Co3Pd2 (P3m1)

The starting structure is that of Co (P6_3/mmc), with 2/5 of the Co replaced by Pd in one ordered arrangement.

How was it computed?
The geometry is from r2SCAN (our DFT code, 500 eV cutoff) under symmetry constraints. Single-point runs followed with PBEsol+SOC (VASP). Values from PBEsol (our DFT code) follow a separate relaxation.

Computing times, on virtual CPUs of a shared AMD EPYC server
Method | k-points | One run
r2SCAN (our DFT code) | 13×13×2 | 98 s on 2 CPUs
r2SCAN (VASP) | 13×13×2 | not given
PBEsol (our DFT code) | 13×13×2 | 1.7 min on 1 CPU
PBEsol+SOC (VASP) | 13×13×2 | not given
OFR2 (VASP) | 13×13×2 | not given
HSE06 (our DFT code) | 12×12×2 | 89 s on 16 CPUs
PBEsol+DMFT (w2dynamics) | 18×18×2 | not given
One run is the wall time to compute the 10-atom cell from scratch, at fixed geometry with those k-points, plus any analysis of its bands, orbitals and charges, which differs between methods. DMFT's k-points and times are for primitive cells, which can have fewer atoms, and one run covers its bands and all the iterations of its loop.

The density of states is a broadened average over interpolated bands, and can be 20% or more from the value at the Fermi level itself. Bulk Co3Pd2 was computed with parallel spins. At its relaxed geometry under PBEsol, one antiparallel start ends within 15 meV per magnetic atom, so the true order is left open.

Where are the atoms?
data_Co3Pd2
_symmetry_space_group_name_H-M 'P3m1'
_symmetry_Int_Tables_number 156
_cell_length_a 2.642
_cell_length_b 2.642
_cell_length_c 20.95
_cell_angle_alpha 90
_cell_angle_beta 90
_cell_angle_gamma 120
loop_
_atom_site_label
_atom_site_fract_x
_atom_site_fract_y
_atom_site_fract_z
Co1 0.6667 0.3333 0.158
Co2 0.3333 0.6667 0.2481
Co3 0.6667 0.3333 0.3387
Co4 0.3333 0.6667 0.657
Co5 0.6667 0.3333 0.7461
Co6 0.6667 0.3333 0.9522
Pd1 0.3333 0.6667 0.0553
Pd2 0.3333 0.6667 0.4401
Pd3 0.6667 0.3333 0.5556
Pd4 0.3333 0.6667 0.8489

What does the calculation predict?
Formation energy (eV/atom): r2SCAN gives 0.050, PBEsol gives 0.087
Density of states within 0.4 eV of E_F (states/eV per atom): r2SCAN gives 0.80, PBEsol gives 1.00, PBEsol+SOC gives 1.06

The hybrid HSE06 in our DFT code disagrees on the formation energy, giving −0.185 eV/atom. SCAN in the program VASP has no result, as it failed a test of convergence.

What is known of its stability?
At 0 K, PBEsol finds no imaginary vibration at the zone centre. In r2SCAN it is unstable against its elements.